Relaxed structures: Pt2Si

In Pt2Si, one Pt atom in 18 (4-fold site) was replaced by V or Nb. All runs used one cell of 27 atoms, in which the atoms and the lattice relaxed.

Pt2Si (P31m), relaxed in MS-PBEl (VASP):
{"group": "P31m", "cell": {"a": 6.482, "c": 3.542}, "sites": [["Pt", "3c", 0, 0.382, 0.9998], ["Pt", "3c", 0, 0.7236, 0.4999], ["Si", "1a", 0, 0, 0.9999], ["Si", "2b", "1/3", "2/3", 0.5005]]}

V substituting for Pt (4-fold site) in Pt2Si (P31m), 1 in 18, spin-polarized, relaxed in PBEsol (our DFT code) (doubtful: a reported test of magnetic order or of stability may not show what is said of it):
27
Lattice="-6.402 0 -3.5792 3.1935 5.6693 -3.5659 3.1935 -5.6693 -3.5659" pbc="T T T"
Si 0.024 0 -10.629
Pt 2.599 0 -7.252
Pt -1.242 -2.173 -7.138
Si 0.072 0 -7.144
Pt -1.242 2.173 -7.138
Si 0.028 -3.764 -5.448
Si -3.231 -1.887 -5.373
Pt 0.935 -1.547 -5.408
Pt -1.787 0 -5.398
Pt 0.935 1.547 -5.408
Si -3.231 1.887 -5.373
Si 0.028 3.764 -5.448
Pt -2.313 -4.069 -5.348
Pt 4.69 0 -5.298
Pt -2.313 4.069 -5.348
Si 3.236 -1.901 -5.229
Si 3.236 1.901 -5.229
Pt 1.74 -3.595 -3.57
Pt -1.323 -2.057 -3.579
Si 0.032 0 -3.649
Pt 2.431 0 -3.569
Pt -1.323 2.057 -3.579
Pt 1.74 3.595 -3.57
Pt -3.899 0 -3.51
V -1.619 0 -1.778
Pt 0.804 -1.536 -1.739
Pt 0.804 1.536 -1.739

V substituting for Pt (4-fold site) in Pt2Si (P31m), 1 in 18, spin-polarized, relaxed in r2SCAN (VASP) (doubtful):
27
Lattice="-6.4005 0 -3.6189 3.1984 5.7012 -3.6155 3.1984 -5.7012 -3.6155" pbc="T T T"
Si 0.045 0 -10.76
Pt 2.579 0 -7.377
Pt -1.257 -2.163 -7.224
Si 0.083 0 -7.244
Pt -1.257 2.163 -7.224
Si 0.018 -3.759 -5.527
Pt 0.956 -1.552 -5.479
Pt -1.749 0 -5.453
Pt 0.956 1.552 -5.479
Si 0.018 3.759 -5.527
Pt -2.322 -4.066 -5.419
Si -3.208 -1.874 -5.42
Pt 4.717 0 -5.383
Si -3.208 1.874 -5.42
Pt -2.322 4.066 -5.419
Si 3.262 -1.914 -5.324
Si 3.262 1.914 -5.324
Si 0.066 0 -3.691
Pt 1.697 -3.649 -3.644
Pt -1.34 -2.04 -3.602
Pt 2.454 0 -3.619
Pt -1.34 2.04 -3.602
Pt 1.697 3.649 -3.644
Pt -3.892 0 -3.509
Pt 0.828 -1.543 -1.751
V -1.614 0 -1.807
Pt 0.828 1.543 -1.751

V substituting for Pt (4-fold site) in Pt2Si (P31m), 1 in 18, spin-polarized, relaxed in HSE06 (our DFT code) (doubtful):
27
Lattice="-6.4122 0 -3.5683 3.207 5.6894 -3.57 3.207 -5.6894 -3.57" pbc="T T T"
Si 0.062 0 -10.599
Pt 2.574 0 -7.292
Si 0.059 0 -7.161
Pt -1.268 -2.156 -7.133
Pt -1.268 2.156 -7.133
Si 0.01 -3.736 -5.442
Si -3.214 -1.863 -5.352
Pt 0.952 -1.543 -5.414
Pt -1.746 0 -5.359
Pt 0.952 1.543 -5.414
Si -3.214 1.863 -5.352
Si 0.01 3.736 -5.442
Pt -2.335 -4.055 -5.342
Si 3.258 -1.922 -5.289
Pt 4.696 0 -5.343
Si 3.258 1.922 -5.289
Pt -2.335 4.055 -5.342
Pt 1.748 -3.605 -3.595
Si 0.083 0 -3.647
Pt 2.473 0 -3.566
Pt 1.748 3.605 -3.595
Pt -1.321 -2.056 -3.545
Pt -1.321 2.056 -3.545
Pt -3.886 0 -3.439
V -1.62 0 -1.777
Pt 0.835 -1.526 -1.724
Pt 0.835 1.526 -1.724

Nb substituting for Pt (4-fold site) in Pt2Si (P31m), 1 in 18, relaxed in PBEsol (our DFT code) (doubtful: a reported test of magnetic order or of stability may not show what is said of it):
27
Lattice="-6.6891 0 -3.5862 3.327 5.5202 -3.5537 3.327 -5.5202 -3.5537" pbc="T T T"
Si 0.132 0 -10.59
Pt -1.368 -2.075 -7.175
Pt -1.368 2.075 -7.175
Si -0.131 0 -7.147
Pt 2.557 0 -7.134
Pt 4.819 0 -5.586
Si -0.093 -3.654 -5.472
Si 3.258 -1.809 -5.524
Si 3.258 1.809 -5.524
Si -0.093 3.654 -5.472
Pt 0.811 -1.5 -5.374
Pt 0.811 1.5 -5.374
Pt -2.434 -3.984 -5.273
Pt -1.928 0 -5.332
Pt -2.434 3.984 -5.273
Si -3.417 -1.82 -5.172
Si -3.417 1.82 -5.172
Pt 2.37 -2.993 -3.571
Si 0.035 0 -3.58
Pt 2.599 0 -3.631
Pt 2.37 2.993 -3.571
Pt -1.324 -2.052 -3.5
Pt -4.106 0 -3.511
Pt -1.324 2.052 -3.5
Pt 0.87 -1.493 -1.788
Pt 0.87 1.493 -1.788
Nb -1.763 0 -1.461

Nb substituting for Pt (4-fold site) in Pt2Si (P31m), 1 in 18, relaxed in r2SCAN (VASP) (doubtful: a reported test of magnetic order or of stability may not show what is said of it):
27
Lattice="-6.7458 0 -3.654 3.3553 5.48 -3.6211 3.3553 -5.48 -3.6211" pbc="T T T"
Si 0.103 0 -10.805
Pt -1.309 -2.07 -7.306
Si -0.089 0 -7.261
Pt 2.594 0 -7.254
Pt -1.309 2.07 -7.306
Si -0.111 -3.635 -5.668
Pt 4.857 0 -5.682
Si -0.111 3.635 -5.668
Si 3.248 -1.771 -5.605
Si 3.248 1.771 -5.605
Pt -2.447 -3.968 -5.379
Pt 0.801 -1.49 -5.438
Pt -1.955 0 -5.436
Pt 0.801 1.49 -5.438
Pt -2.447 3.968 -5.379
Si -3.454 -1.808 -5.281
Si -3.454 1.808 -5.281
Pt 2.611 0 -3.694
Pt 2.446 -2.929 -3.628
Pt -4.179 0 -3.621
Si 0.022 0 -3.618
Pt 2.446 2.929 -3.628
Pt -1.334 -2.038 -3.546
Pt -1.334 2.038 -3.546
Pt 0.868 -1.506 -1.829
Pt 0.868 1.506 -1.829
Nb -1.816 0 -1.472

Nb substituting for Pt (4-fold site) in Pt2Si (P31m), 1 in 18, relaxed in MS-PBEl (VASP) (doubtful: a reported test of magnetic order or of stability may not show what is said of it):
27
Lattice="-6.679 0 -3.5738 3.3186 5.5397 -3.535 3.3186 -5.5397 -3.535" pbc="T T T"
Si 0.113 0 -10.534
Pt -1.375 -2.078 -7.136
Si -0.131 0 -7.112
Pt 2.538 0 -7.106
Pt -1.375 2.078 -7.136
Si -0.101 -3.656 -5.46
Si 3.26 -1.822 -5.494
Pt 4.795 0 -5.545
Si 3.26 1.822 -5.494
Si -0.101 3.656 -5.46
Pt 0.823 -1.508 -5.351
Pt 0.823 1.508 -5.351
Pt -2.44 -3.993 -5.251
Pt -1.915 0 -5.295
Pt -2.44 3.993 -5.251
Si -3.409 -1.82 -5.153
Si -3.409 1.82 -5.153
Si 0.038 0 -3.567
Pt 2.587 0 -3.595
Pt 2.352 -3.023 -3.547
Pt -1.309 -2.07 -3.495
Pt -4.11 0 -3.503
Pt -1.309 2.07 -3.495
Pt 2.352 3.023 -3.547
Pt 0.866 -1.497 -1.773
Pt 0.866 1.497 -1.773
Nb -1.775 0 -1.468

Nb substituting for Pt (4-fold site) in Pt2Si (P31m), 1 in 18, relaxed in HSE06 (our DFT code) (doubtful: a reported test of magnetic order or of stability may not show what is said of it):
27
Lattice="-6.7007 0 -3.6129 3.332 5.4994 -3.5787 3.332 -5.4994 -3.5787" pbc="T T T"
Pt -1.332 -2.084 -7.21
Si -0.121 0 -7.178
Pt 2.577 0 -7.166
Pt -1.332 2.084 -7.21
Si -0.116 -3.63 -5.569
Pt 4.841 0 -5.599
Si -0.116 3.63 -5.569
Si 3.253 -1.786 -5.544
Si 3.253 1.786 -5.544
Pt 0.801 -1.486 -5.385
Pt 0.801 1.486 -5.385
Pt -2.45 -3.99 -5.317
Pt -1.922 0 -5.349
Pt -2.45 3.99 -5.317
Si -3.416 -1.815 -5.247
Si -3.416 1.815 -5.247
Pt 2.387 -2.972 -3.609
Pt -4.131 0 -3.565
Si 0.017 0 -3.576
Pt 2.613 0 -3.639
Pt 2.387 2.972 -3.609
Pt -1.322 -2.074 -3.512
Si -6.55 0 -3.538
Pt -1.322 2.074 -3.512
Pt 0.875 -1.501 -1.81
Pt 0.875 1.501 -1.81
Nb -1.806 0 -1.453
